Relaxed structures: BaHI

Shear strain was applied to BaHI between [100] and [001]. The strain is the decrease of the right angle between them, in hundredths of a radian. Only the atoms relaxed in the strained cells.

BaHI (P4/nmm), relaxed in LDA (VASP):
{"group": "P4/nmm", "origin": 2, "cell": {"a": 4.625, "c": 7.395}, "sites": [["Ba", "2c", 0.25, 0.25, 0.1736], ["H", "2a", 0.25, 0.75, 0], ["I", "2c", 0.25, 0.25, 0.6606]]}

BaHI (P4/nmm), relaxed in PBE (CP2K):
{"group": "P4/nmm", "origin": 2, "cell": {"a": 4.759, "c": 8.01}, "sites": [["Ba", "2c", 0.25, 0.25, 0.171], ["H", "2a", 0.25, 0.75, 0], ["I", "2c", 0.25, 0.25, 0.6606]]}

BaHI (P4/nmm), +1.12% shear strain between [100] and [001], relaxed in LDA (VASP):
{"group": "P2_1/m", "cell": {"a": 4.625, "b": 4.625, "c": 7.395, "beta": 90.64}, "sites": [["Ba", "2e", 0.2518, 0.75, 0.1736], ["H", "2e", 0.2501, 0.25, 0], ["I", "2e", 0.2476, 0.75, 0.6607]]}

BaHI (P4/nmm), +1.12% shear strain between [100] and [001], relaxed in PBE (CP2K):
{"group": "P2_1/m", "cell": {"a": 4.758, "b": 4.758, "c": 8.022, "beta": 90.64}, "sites": [["Ba", "2e", 0.2519, 0.75, 0.1709], ["H", "2e", 0.2497, 0.25, 0], ["I", "2e", 0.2479, 0.75, 0.6606]]}

BaHI (P4/nmm), +2.25% shear strain between [100] and [001], relaxed in LDA (VASP):
{"group": "P2_1/m", "cell": {"a": 4.625, "b": 4.625, "c": 7.395, "beta": 91.29}, "sites": [["Ba", "2e", 0.2536, 0.75, 0.1736], ["H", "2e", 0.2502, 0.25, 0], ["I", "2e", 0.2453, 0.75, 0.6607]]}

BaHI (P4/nmm), +2.25% shear strain between [100] and [001], relaxed in PBE (CP2K):
{"group": "P2_1/m", "cell": {"a": 4.758, "b": 4.758, "c": 8.022, "beta": 91.29}, "sites": [["Ba", "2e", 0.2539, 0.75, 0.1709], ["H", "2e", 0.2493, 0.25, 0], ["I", "2e", 0.2457, 0.75, 0.6607]]}

BaHI (P4/nmm), +3.38% shear strain between [100] and [001], relaxed in LDA (VASP):
{"group": "P2_1/m", "cell": {"a": 4.625, "b": 4.625, "c": 7.396, "beta": 91.94}, "sites": [["Ba", "2e", 0.2553, 0.75, 0.1736], ["H", "2e", 0.2504, 0.25, 0], ["I", "2e", 0.243, 0.75, 0.6609]]}

BaHI (P4/nmm), +3.38% shear strain between [100] and [001], relaxed in PBE (CP2K):
{"group": "P2_1/m", "cell": {"a": 4.758, "b": 4.758, "c": 8.023, "beta": 91.94}, "sites": [["Ba", "2e", 0.2558, 0.75, 0.1708], ["H", "2e", 0.249, 0.25, 0], ["I", "2e", 0.2435, 0.75, 0.6608]]}
